Relaxed structures: CrMnB8

A uniaxial stress strained CrMnB8 along [100]. Positive strain is tensile. Indices refer to the conventional cell of the ordered crystal (C2/m). The atoms and the rest of the lattice relaxed, so that the only stress is the imposed one.

CrMnB8 (C2/m), -1.2% uniaxial strain along [100], spin-polarized, relaxed in PBE (VASP):
{"group": "C2/m", "cell": {"a": 7.091, "b": 2.904, "c": 7.197, "beta": 98.38}, "sites": [["B", "4i", 0.0716, 0.5, 0.2288], ["B", "4i", 0.072, 0, 0.7314], ["B", "4i", 0.2288, 0.5, 0.0694], ["B", "4i", 0.2299, 0, 0.571], ["Cr", "2d", 0, 0.5, 0.5], ["Mn", "2a", 0, 0, 0]]}

CrMnB8 (C2/m), +1.2% uniaxial strain along [100], spin-polarized, relaxed in PBE (VASP):
{"group": "C2/m", "cell": {"a": 7.263, "b": 2.893, "c": 7.145, "beta": 98.25}, "sites": [["B", "4i", 0.0706, 0.5, 0.2282], ["B", "4i", 0.0709, 0, 0.731], ["B", "4i", 0.2297, 0.5, 0.0711], ["B", "4i", 0.2308, 0, 0.5729], ["Cr", "2d", 0, 0.5, 0.5], ["Mn", "2a", 0, 0, 0]]}

CrMnB8 (C2/m), +2.4% uniaxial strain along [100], spin-polarized, relaxed in PBE (VASP):
{"group": "C2/m", "cell": {"a": 7.349, "b": 2.888, "c": 7.121, "beta": 98.19}, "sites": [["B", "4i", 0.0702, 0.5, 0.228], ["B", "4i", 0.0705, 0, 0.7308], ["B", "4i", 0.2302, 0.5, 0.0719], ["B", "4i", 0.2312, 0, 0.5738], ["Cr", "2d", 0, 0.5, 0.5], ["Mn", "2a", 0, 0, 0]]}

CrMnB8 (C2/m), +2.4% uniaxial strain along [100], other dimensions held, spin-polarized, relaxed in PBE (VASP):
{"group": "C2/m", "cell": {"a": 7.349, "b": 2.898, "c": 7.174, "beta": 98.51}, "sites": [["B", "4i", 0.0704, 0.5, 0.2281], ["B", "4i", 0.0708, 0, 0.7308], ["B", "4i", 0.2299, 0.5, 0.0716], ["B", "4i", 0.231, 0, 0.5733], ["Cr", "2d", 0, 0.5, 0.5], ["Mn", "2a", 0, 0, 0]]}
